Relaxed structures: HfSi

One point defect at a time was put into HfSi: Si vacancy; Hf vacancy. The perfect cell has 32 atoms. Its lattice was held, and the atoms relaxed.

A neutral Si vacancy in HfSi (Pnma), 32-atom cell, relaxed in PBE (VASP):
31
Lattice="-6.8996 0 -5.2452 6.8996 0 -5.2452 0 -7.581 -5.2452" pbc="T T T"
Si 0.323 -6.633 -12.36
Si -3.175 -6.633 -11.23
Hf -1.228 -4.748 -11.15
Hf -5.705 -6.633 -9.828
Hf 1.206 -6.633 -9.826
Si 3.195 -4.807 -9.831
Si -3.75 -4.75 -9.758
Hf 1.224 -2.85 -9.813
Si -0.293 -4.735 -8.604
Si 6.609 -4.729 -8.59
Si -0.291 -0.956 -8.59
Hf -2.231 -6.633 -8.533
Hf 4.676 -6.633 -8.526
Hf -2.246 -2.851 -8.52
Hf 4.654 -2.835 -8.52
Hf -4.657 -4.743 -7.196
Hf 2.231 -4.736 -7.217
Hf -4.668 -0.95 -7.217
Hf 2.242 -0.943 -7.196
Si 0.268 -6.633 -7.14
Si -6.6 -2.847 -7.115
Si 0.3 -2.839 -7.115
Si -3.169 -2.853 -5.959
Si 3.731 -2.833 -5.959
Hf -1.22 -4.745 -5.91
Hf -1.228 -0.938 -5.905
Hf 5.679 -0.941 -5.91
Hf 1.224 -2.836 -4.568
Si 3.195 -0.879 -4.585
Si -3.75 -0.936 -4.513
Si -0.293 -0.951 -3.358

A neutral Hf vacancy in HfSi (Pnma), 32-atom cell, relaxed in PBE (VASP):
31
Lattice="-6.8996 0 -5.2452 6.8996 0 -5.2452 0 -7.581 -5.2452" pbc="T T T"
Si 0.289 -6.633 -12.383
Si 3.768 -6.633 -11.278
Si -3.114 -6.633 -11.201
Hf -1.203 -4.721 -11.164
Hf -5.69 -6.633 -9.845
Hf 1.224 -6.633 -9.84
Si 3.153 -4.751 -9.759
Hf 1.224 -2.847 -9.848
Si -3.661 -4.798 -9.716
Si -0.385 -4.799 -8.583
Si 6.618 -4.74 -8.604
Si -0.282 -0.946 -8.604
Hf 4.652 -6.633 -8.532
Hf 4.664 -2.854 -8.526
Hf -2.236 -2.832 -8.526
Hf 2.237 -4.762 -7.203
Hf -4.679 -4.747 -7.2
Si 0.296 -2.864 -7.165
Si -6.604 -2.822 -7.165
Hf -4.663 -0.923 -7.203
Hf 2.22 -0.939 -7.2
Si 0.257 -6.633 -7.13
Si 3.725 -2.858 -5.97
Si -3.175 -2.828 -5.97
Hf -1.213 -4.727 -5.888
Hf -1.203 -0.965 -5.919
Hf 5.686 -0.958 -5.888
Hf 1.224 -2.839 -4.603
Si -3.661 -0.888 -4.471
Si 3.153 -0.935 -4.514
Si -0.385 -0.887 -3.338
